Relaxed structures: SrFe2P4

One point defect at a time was put into SrFe2P4: P-on-Fe antisite; Sr vacancy. The perfect cell has 28 atoms. Its lattice was held, and the atoms relaxed.

A neutral P-on-Fe antisite in SrFe2P4 (I4/mmm), 28-atom cell, relaxed in r2SCAN:
{"group": "Fmm2", "cell": {"a": 13.204, "b": 13.204, "c": 10.641}, "sites": [["Fe", "4a", 0, 0, 0.3925], ["Fe", "4a", 0, 0, 0.6328], ["Fe", "4a", 0, 0, 0.8793], ["Fe", "8b", 0.25, 0.25, 0.1266], ["Fe", "8b", 0.25, 0.25, 0.3746], ["P", "4a", 0, 0, 0.0831], ["P", "8c", 0, 0.1216, 0.2628], ["P", "8c", 0, 0.129, 0.7522], ["P", "8d", 0.1274, 0, 0.5117], ["P", "8d", 0.1438, 0, 0.9753], ["P", "16e", 0.1229, 0.2491, 0.2518], ["P", "16e", 0.2456, 0.1248, 0.4999], ["Sr", "8c", 0, 0.2474, 0.0051], ["Sr", "8d", 0.2295, 0, 0.2447]]}

A neutral P-on-Fe antisite in SrFe2P4 (I4/mmm), 28-atom cell, relaxed in PBEsol:
{"group": "Fmm2", "cell": {"a": 13.141, "b": 13.141, "c": 10.571}, "sites": [["Fe", "4a", 0, 0, 0.3921], ["Fe", "4a", 0, 0, 0.6338], ["Fe", "4a", 0, 0, 0.8797], ["Fe", "8b", 0.25, 0.25, 0.1267], ["Fe", "8b", 0.25, 0.25, 0.3745], ["P", "4a", 0, 0, 0.0867], ["P", "8c", 0, 0.1214, 0.2613], ["P", "8c", 0, 0.1296, 0.7529], ["P", "8d", 0.1276, 0, 0.5121], ["P", "8d", 0.144, 0, 0.9743], ["P", "16e", 0.1223, 0.2485, 0.2516], ["P", "16e", 0.2454, 0.1246, 0.5001], ["Sr", "8c", 0, 0.249, 0.0047], ["Sr", "8d", 0.2286, 0, 0.2444]]}

A neutral Sr vacancy in SrFe2P4 (I4/mmm), 28-atom cell, relaxed in r2SCAN:
{"group": "I4/mmm", "cell": {"a": 9.337, "c": 10.641}, "sites": [["Fe", "16m", 0.2465, 0.2465, 0.3746], ["P", "16l", 0.123, 0.3757, 0.5], ["P", "16m", 0.1224, 0.1224, 0.2424], ["Sr", "2b", 0, 0, 0.5], ["Sr", "4d", 0, 0.5, 0.25]]}

A neutral Sr vacancy in SrFe2P4 (I4/mmm), 28-atom cell, relaxed in PBEsol:
{"group": "I4/mmm", "cell": {"a": 9.292, "c": 10.571}, "sites": [["Fe", "16m", 0.246, 0.246, 0.3744], ["P", "16l", 0.1227, 0.376, 0.5], ["P", "16m", 0.1222, 0.1222, 0.2418], ["Sr", "2b", 0, 0, 0.5], ["Sr", "4d", 0, 0.5, 0.25]]}
